Computed properties of K2SnBr2I4 (Imm2)

K2SnBr2I4 was built from Cs2SnBr2I4 (Imm2; itself made from Cs2SnI6 by substitution) by replacing Cs by K.

Method
We optimised the atoms and lattice with plane-wave PBEsol in GPAW, keeping the symmetry. We then ran the hybrid HSE06 (VASP) on the result. For comparison we relaxed it with the machine-learned potential SevenNet-0.

Computing times, on virtual CPUs of a shared server
Method | k-points | One run
PBEsol (GPAW) | 4×4×4 | 4.7 min on 2 CPUs
HSE06 (VASP) | 2×2×2 | not given
SevenNet-0 | n/a | under 1 s on 1 CPU
One run is the wall time to compute the 9-atom cell from scratch, at fixed geometry with those k-points, plus any analysis of its bands, orbitals and charges, which differs between methods.

A machine-learned potential finds that this structure, once disturbed, distorts and gains at least 20 meV per atom. Spin-orbit coupling is left out of the properties listed below, though the crystal holds I. The formation energy's elemental references include the Br2 molecule and the I2 molecule.

Structure
The crystal is orthorhombic, Imm2 (No. 44), with a = 7.907 Å, b = 11.586 Å, c = 7.749 Å. Its sites are Br 4c (0.231, 0, 0.745); Sn 2a (0, 0, 0.990); I 4d (0, 0.2467, 0.993), 4c (0.256, 0, 0.248); K 4d (0, 0.2100, 0.518). Sn has 2 Br at 2.63 and 4 I at 2.84 to 2.86 Å.

Properties
Property | PBEsol | HSE06 | SevenNet-0
Band gap (eV) | 0.17 | 1.04 | n/a
Formation energy (eV/atom) | −1.133 | n/a | −1.103
Volume per atom (Å³) | 39.44 | n/a | 42.01

The PBEsol gap is so narrow that the bands may be crossed or inverted.

Stability
At 0 K, SevenNet-0 finds a vibration that is very soft or unstable.